Relaxed structures: Pt2Au

Films of Pt2Au with (100) faces were cut to different thicknesses. Each has the bulk's composition, and bare surfaces. Indices refer to the conventional cell of the ordered crystal (I4/mmm). On the cubic axes of the simpler crystal in which Pt and Au aren't told apart, (100) is of the type {110}. The in-plane lattice was held at the bulk's, and all atoms relaxed.

Pt2Au (I4/mmm), relaxed in PBEsol:
{"group": "I4/mmm", "cell": {"a": 2.801, "c": 11.974}, "sites": [["Au", "2a", 0, 0, 0], ["Pt", "4e", 0, 0, 0.3298]]}

The (100) surface of Pt2Au (I4/mmm), 4.2 Å film, relaxed in PBEsol:
9
Lattice="11.9741 0 0 0 2.8012 0 0 0 15.8012" pbc="T T F"
Au 5.987 1.401 6.479
Pt 2.11 1.401 6.627
Pt 9.864 1.401 6.627
Au 0 0 7.901
Pt 4.051 0 7.901
Pt 7.923 0 7.901
Pt 2.11 1.401 9.174
Pt 9.864 1.401 9.174
Au 5.987 1.401 9.322

The (100) surface of Pt2Au (I4/mmm), 4.2 Å film, relaxed in r2SCAN:
9
Lattice="12.1345 0 0 0 2.8123 0 0 0 15.8012" pbc="T T F"
Au 6.067 1.406 6.46
Pt 2.155 1.406 6.634
Pt 9.98 1.406 6.634
Au 0 0 7.901
Pt 4.123 0 7.901
Pt 8.012 0 7.901
Pt 2.155 1.406 9.168
Pt 9.98 1.406 9.168
Au 6.067 1.406 9.342

The (100) surface of Pt2Au (I4/mmm), 5.6 Å film, relaxed in PBEsol:
12
Lattice="11.9741 0 0 0 2.8012 0 0 0 17.2019" pbc="T T F"
Pt 2.173 1.401 6.578
Pt 9.801 1.401 6.578
Au 5.987 1.401 6.71
Au 0 0 7.519
Pt 3.984 0 7.922
Pt 7.99 0 7.922
Pt 2.003 1.401 9.28
Pt 9.972 1.401 9.28
Au 5.987 1.401 9.683
Au 0 0 10.492
Pt 3.814 0 10.624
Pt 8.16 0 10.624

The (100) surface of Pt2Au (I4/mmm), 7.0 Å film, relaxed in PBEsol:
15
Lattice="11.9741 0 0 0 2.8012 0 0 0 18.6025" pbc="T T F"
Au 5.987 1.401 6.403
Pt 2.107 1.401 6.718
Pt 9.867 1.401 6.718
Au 0 0 7.8
Pt 4.069 0 7.803
Pt 7.905 0 7.803
Pt 2.11 1.401 9.301
Au 5.987 1.401 9.301
Pt 9.864 1.401 9.301
Au 0 0 10.802
Pt 4.069 0 10.799
Pt 7.905 0 10.799
Pt 2.107 1.401 11.885
Pt 9.867 1.401 11.885
Au 5.987 1.401 12.2

The (100) surface of Pt2Au (I4/mmm), 7.0 Å film, relaxed in r2SCAN:
15
Lattice="12.1345 0 0 0 2.8123 0 0 0 18.6025" pbc="T T F"
Au 6.067 1.406 6.36
Pt 2.15 1.406 6.728
Pt 9.985 1.406 6.728
Au 0 0 7.757
Pt 4.139 0 7.775
Pt 7.996 0 7.775
Pt 2.15 1.406 9.301
Au 6.067 1.406 9.301
Pt 9.985 1.406 9.301
Au 0 0 10.846
Pt 4.139 0 10.828
Pt 7.996 0 10.828
Pt 2.15 1.406 11.875
Pt 9.985 1.406 11.875
Au 6.067 1.406 12.243

The (100) surface of Pt2Au (I4/mmm), 8.4 Å film, relaxed in PBEsol:
18
Lattice="11.9741 0 0 0 2.8012 0 0 0 20.0031" pbc="T T F"
Au 5.987 1.401 6.574
Pt 2.194 1.401 6.656
Pt 9.78 1.401 6.656
Au 0 0 7.515
Pt 4.052 0 7.946
Pt 7.922 0 7.946
Pt 2.048 1.401 9.265
Pt 9.926 1.401 9.265
Au 5.987 1.401 9.481
Au 0 0 10.522
Pt 3.939 0 10.738
Pt 8.035 0 10.738
Pt 1.935 1.401 12.057
Pt 10.039 1.401 12.057
Au 5.987 1.401 12.488
Pt 3.793 0 13.347
Pt 8.181 0 13.347
Au 0 0 13.43
